Computed properties of ZrTa3Pt2Ge4 (P1)

This crystal was built from Zr2PtGe2 (C2/m) by replacing 75% of the Zr by Ta in an ordered pattern, then rearranging the Ta and Zr atoms into a pattern of space group P1.

Structure relaxed by r2SCAN in our DFT code. Also run on that structure: the hybrid HSE06 (our DFT code). Relaxed separately: the machine-learned potential PET-OMAD-S.

Computing times, on virtual CPUs of a shared AMD EPYC server
Method | k-points | One run
r2SCAN (our DFT code) | 6×5×4 | 5.6 min on 4 CPUs
r2SCAN (VASP) | 6×5×4 | not given
r2SCAN+D3(BJ)-ATM (our DFT code) | 6×5×4 | 2.3 min on 4 CPUs
HSE06 (our DFT code) | 6×5×4 | 4.2 min on 16 CPUs
PET-OMAD-S | n/a | under 1 s on 1 CPU
One run is the wall time to compute the 20-atom cell from scratch, at fixed geometry with those k-points, plus any analysis of its bands, orbitals and charges, which differs between methods.

HSE06 tends to make a metal's bands too wide and its moments too large, so a GGA is often nearer to measurement. The density of states is a broadened average over interpolated bands, and can be 20% or more from the value at the Fermi level itself. A review of the runs doubts the formation energy from r2SCAN (our DFT code), r2SCAN+D3(BJ)-ATM (our DFT code) and HSE06 (our DFT code), as the cell's symmetry or starting geometry may have kept it from a lower structure.

The crystal is triclinic (P1). Its primitive cell in extended XYZ format, in Å:
20
Lattice="2.2751 1.7933 4.7587 -0.0409 6.9397 0.0955 -7.7676 -1.5908 5.1405" pbc="T T T"
Ge -5.631 1.738 8.226
Ge -5.814 5.326 8.9
Ge 0.093 5.388 1.705
Ge 0.187 1.788 1.141
Ge -4.033 0.031 4.484
Ge -4.014 3.636 4.693
Ge -1.531 7.132 5.549
Ge -1.542 3.507 5.352
Ta 0.585 1.899 5.345
Ta 0.409 5.28 5.365
Ta -6.159 5.267 4.631
Ta -3.043 1.841 6.856
Ta -2.737 5.295 6.965
Ta -2.81 1.856 3.056
Zr -6.012 1.857 4.754
Zr -2.452 5.309 3.215
Pt -0.492 7.352 3.311
Pt -0.367 3.33 3.128
Pt -5.061 -0.229 6.706
Pt -5.154 3.828 6.905

Formation energy (eV/atom): r2SCAN gives −0.434, PET-OMAD-S gives −0.477
Volume per atom (Å³): r2SCAN gives 16.87, PET-OMAD-S gives 16.56
Bulk modulus (GPa): PET-OMAD-S gives 178
Density of states within 0.4 eV of E_F (states/eV per atom): r2SCAN gives 0.41, HSE06 gives 0.33

It has no band gap in r2SCAN. It has none in HSE06 either.

At 0 K, PET-OMAD-S finds no imaginary vibration in a supercell of 80 atoms. In r2SCAN another ordering, of space group P-1, lies 19 meV/atom lower.